Relaxed structures: Sr2Ti2O5

In Sr2Ti2O5, every Ti atom was replaced by V or Cr. Each began in the structure of Sr2Ti2O5, and the atoms and the lattice relaxed within its symmetry.

Sr2Ti2O5 (Pmmm), relaxed in PBEsol (VASP):
{"group": "Pmmm", "cell": {"a": 3.817, "b": 3.93, "c": 7.84}, "sites": [["O", "1b", 0.5, 0, 0], ["O", "1d", 0.5, 0, 0.5], ["O", "1e", 0, 0.5, 0], ["O", "2t", 0.5, 0.5, 0.2556], ["Sr", "2q", 0, 0, 0.2392], ["Ti", "1f", 0.5, 0.5, 0], ["Ti", "1h", 0.5, 0.5, 0.5]]}

Sr2V2O5 (Pmmm), spin-polarized, relaxed in PBEsol (VASP):
{"group": "Pmmm", "cell": {"a": 3.767, "b": 3.83, "c": 7.672}, "sites": [["O", "1b", 0.5, 0, 0], ["O", "1d", 0.5, 0, 0.5], ["O", "1e", 0, 0.5, 0], ["O", "2t", 0.5, 0.5, 0.2592], ["Sr", "2q", 0, 0, 0.2424], ["V", "1f", 0.5, 0.5, 0], ["V", "1h", 0.5, 0.5, 0.5]]}

Sr2Cr2O5 (Pmmm), held on the lattice of Sr2Ti2O5, spin-polarized, relaxed in PBEsol (VASP):
{"group": "Pmmm", "cell": {"a": 3.817, "b": 3.93, "c": 7.84}, "sites": [["Cr", "1f", 0.5, 0.5, 0], ["Cr", "1h", 0.5, 0.5, 0.5], ["O", "1b", 0.5, 0, 0], ["O", "1d", 0.5, 0, 0.5], ["O", "1e", 0, 0.5, 0], ["O", "2t", 0.5, 0.5, 0.256], ["Sr", "2q", 0, 0, 0.2312]]}
